Crystal record: NbHg (Pmma)

This crystal was built from NbRh (Pmma) by replacing Rh by Hg.

Method
We optimised the atoms and lattice with plane-wave r2SCAN in VASP, keeping the symmetry. We then ran TPSS (VASP) on the result. For comparison we relaxed it with PBEsol (Quantum ESPRESSO) and the machine-learned potential SevenNet-l3i5.

Computing times, on virtual CPUs of a shared server
Method | k-points | One run
r2SCAN (VASP) | 9×14×8 | not given
r2SCAN (GPAW) | 9×14×8 | 3.5 min on 8 CPUs
PBEsol (Quantum ESPRESSO) | 9×14×8 | not given
TPSS (VASP) | 9×14×8 | not given
SevenNet-l3i5 | n/a | under 1 s on 1 CPU
One run is the wall time to compute the 4-atom cell from scratch, at fixed geometry with those k-points, plus any analysis of its bands, orbitals and charges, which differs between methods.

A machine-learned potential finds that this structure, once disturbed, distorts and gains at least 7 meV per atom. The density of states is a broadened average over interpolated bands, and can be 20% or more from the value at the Fermi level itself. The Fermi velocity is from interpolated bands, which at times puts it 10 to 20% too low.

Structure
data_NbHg
_symmetry_space_group_name_H-M 'Pmma'
_symmetry_Int_Tables_number 51
_cell_length_a 4.814
_cell_length_b 3.005
_cell_length_c 5.264
_cell_angle_alpha 90
_cell_angle_beta 90
_cell_angle_gamma 90
loop_
_atom_site_label
_atom_site_fract_x
_atom_site_fract_y
_atom_site_fract_z
Nb1 0.75 0 0.1479
Hg1 0.25 0.5 0.3411

Properties
Method | Formation energy (eV/atom) | Volume per atom (Å³) | Density of states at E_F (states/eV per atom) | Mean Fermi velocity (10⁵ m/s)
r2SCAN | 0.230 | 19.04 | 0.77 | 3.4
PBEsol | 0.160 | 18.43 | 0.84 | 3.3
SevenNet-l3i5 | 0.267 | 19.48 | n/a | n/a
TPSS | n/a | n/a | 0.85 | 3.3

It has no band gap in r2SCAN, and the states at the Fermi level are mainly Nb d.

Stability
At 0 K, SevenNet-l3i5 finds it unstable, with imaginary vibration at the zone centre (down to 39i cm⁻¹). In r2SCAN it is unstable against its elements.